Relaxed structures: GeSe

In a sheet of GeSe, a fraction x of the Se atoms was replaced by Te. Every composition used one cell of 8 atoms with 4 of these sites, and the atoms and the in-plane lattice relaxed.

A sheet of GeSe, relaxed in PBE (VASP) (doubtful):
8
Lattice="-3.9755 4.2957 0 -3.9755 -4.2957 0 0 0 15.7833" pbc="T T F"
Se -2.982 -2.213 6.597
Se -2.982 2.083 6.597
Ge -4.969 -0.448 6.673
Ge -0.994 -0.448 6.673
Ge -2.982 -2.596 9.11
Ge -2.982 1.7 9.11
Se -4.969 -0.065 9.187
Se -0.994 -0.065 9.187

A sheet of Ge4TeSe3, relaxed in PBE (VASP):
8
Lattice="-4.0487 4.341 0 -4.0487 -4.341 0 0 0 15.674" pbc="T T F"
Se -3.043 -2.231 6.507
Se -3.03 2.11 6.507
Ge -5.061 -0.47 6.563
Ge -1.012 -0.503 6.641
Ge -2.934 -2.575 9.016
Ge -3.139 1.766 9.016
Se -5.061 -0.032 9.065
Te -1.012 -0.137 9.38

A sheet of Ge2TeSe, relaxed in PBE (VASP) (doubtful):
8
Lattice="-4.1494 4.3479 0 -4.1283 -4.329 0 0 0 15.7314" pbc="T T F"
Te -3.112 -2.307 6.298
Ge -5.292 -0.4 6.631
Se -3.112 2.134 6.595
Ge -0.898 -0.434 6.705
Ge -2.962 -2.599 9.027
Se -5.176 -0.03 9.137
Ge -3.228 1.764 9.1
Te -1.048 -0.143 9.433

A sheet of Ge4Te3Se, relaxed in PBE (VASP):
8
Lattice="-4.1979 4.3584 0 -4.1979 -4.3584 0 0 0 15.7888" pbc="T T F"
Te -3.148 -2.337 6.308
Se -3.148 2.129 6.594
Ge -5.389 -0.456 6.669
Ge -0.908 -0.456 6.669
Ge -3.148 -2.555 9.034
Ge -3.148 1.831 9.106
Te -5.243 -0.118 9.387
Te -1.053 -0.118 9.387

A sheet of GeTe, relaxed in PBE (VASP):
8
Lattice="-4.2459 4.3728 0 -4.2459 -4.3728 0 0 0 15.8461" pbc="T T F"
Te -3.184 -2.315 6.408
Te -3.184 2.057 6.408
Ge -5.307 -0.393 6.719
Ge -1.061 -0.393 6.719
Ge -3.184 -2.579 9.127
Ge -3.184 1.793 9.127
Te -5.307 -0.129 9.439
Te -1.061 -0.129 9.439
